Relaxed structures: Hf3NbO8

Biaxial strain was applied to Hf3NbO8 in the (001) plane. Positive strain is tensile. The atoms and the rest of the lattice relaxed, so that the only stress is the imposed one.

Hf3NbO8 (P-4m2), -2% biaxial strain in the (001) plane, relaxed in PBE:
{"group": "P-4m2", "cell": {"a": 3.524, "c": 10.553}, "sites": [["Hf", "1d", 0, 0, 0.5], ["Hf", "2f", 0.5, 0.5, 0.2478], ["Nb", "1a", 0, 0, 0], ["O", "2g", 0, 0.5, 0.0941], ["O", "2g", 0, 0.5, 0.3462], ["O", "2g", 0, 0.5, 0.5986], ["O", "2g", 0, 0.5, 0.851]]}

Hf3NbO8 (P-4m2), -1% biaxial strain in the (001) plane, relaxed in PBE:
{"group": "P-4m2", "cell": {"a": 3.56, "c": 10.489}, "sites": [["Hf", "1d", 0, 0, 0.5], ["Hf", "2f", 0.5, 0.5, 0.2477], ["Nb", "1a", 0, 0, 0], ["O", "2g", 0, 0.5, 0.0938], ["O", "2g", 0, 0.5, 0.3459], ["O", "2g", 0, 0.5, 0.5983], ["O", "2g", 0, 0.5, 0.8507]]}

Hf3NbO8 (P-4m2), +1% biaxial strain in the (001) plane, relaxed in PBE:
{"group": "P-4m2", "cell": {"a": 3.632, "c": 10.386}, "sites": [["Hf", "1d", 0, 0, 0.5], ["Hf", "2f", 0.5, 0.5, 0.2476], ["Nb", "1a", 0, 0, 0], ["O", "2g", 0, 0.5, 0.0928], ["O", "2g", 0, 0.5, 0.3448], ["O", "2g", 0, 0.5, 0.5973], ["O", "2g", 0, 0.5, 0.8497]]}

Hf3NbO8 (P-4m2), +2% biaxial strain in the (001) plane, relaxed in PBE:
{"group": "P-4m2", "cell": {"a": 3.667, "c": 10.345}, "sites": [["Hf", "1d", 0, 0, 0.5], ["Hf", "2f", 0.5, 0.5, 0.2476], ["Nb", "1a", 0, 0, 0], ["O", "2g", 0, 0.5, 0.0922], ["O", "2g", 0, 0.5, 0.3441], ["O", "2g", 0, 0.5, 0.5965], ["O", "2g", 0, 0.5, 0.849]]}

Hf3NbO8 (P-4m2), +2% biaxial strain in the (001) plane, other dimensions held, relaxed in PBE:
{"group": "P-4m2", "cell": {"a": 3.667, "c": 10.434}, "sites": [["Hf", "1d", 0, 0, 0.5], ["Hf", "2f", 0.5, 0.5, 0.2476], ["Nb", "1a", 0, 0, 0], ["O", "2g", 0, 0.5, 0.0908], ["O", "2g", 0, 0.5, 0.3428], ["O", "2g", 0, 0.5, 0.5952], ["O", "2g", 0, 0.5, 0.8476]]}
